Trigonal Li4AsCl from first principles

This crystal was modelled from Li4NCl (R-3m) by replacing N by As.

Structure relaxed by PBEsol in the program Quantum ESPRESSO. Also run on that structure: the hybrid HSE06@PBE (GPAW) and r2SCAN (GPAW). Relaxed separately: the machine-learned potential PET-OMat-S.

Computing times, on virtual CPUs of a shared server
Method | k-points | One run
PBEsol (Quantum ESPRESSO) | 8×8×8 | not given
r2SCAN (GPAW) | 8×8×8 | 13 min on 2 CPUs
HSE06@PBE (GPAW) | 4×4×4 | 2.9 min on 2 CPUs
PET-OMat-S | n/a | under 1 s on 1 CPU
One run is the wall time to compute the 6-atom cell from scratch, at fixed geometry with those k-points, plus any analysis of its bands, orbitals and charges, which differs between methods.

A machine-learned potential finds that this structure, once disturbed, distorts and gains at least 20 meV per atom.

Trigonal, R-3m (No. 166, hexagonal axes), with a = 4.290 Å, c = 21.297 Å
Li 6c (0, 0, 0.1130), 6c (0, 0, 0.3547)
As 3a (0, 0, 0)
Cl 3b (0, 0, 1/2)

Band gap (eV): PBEsol gives 0.33, HSE06@PBE gives 1.06, r2SCAN gives 0.82
Formation energy (eV/atom): PBEsol gives −0.960, PET-OMat-S gives −1.002
Volume per atom (Å³): PBEsol gives 18.86, PET-OMat-S gives 19.64
Bulk modulus (GPa): PBEsol gives 21, PET-OMat-S gives 19
Shear modulus (GPa): PBEsol gives 16, PET-OMat-S gives 13

In PBEsol the gap is direct; the valence edge is mainly As p.

At 0 K, PET-OMat-S finds it unstable, with imaginary vibration at the zone centre (down to 72i cm⁻¹).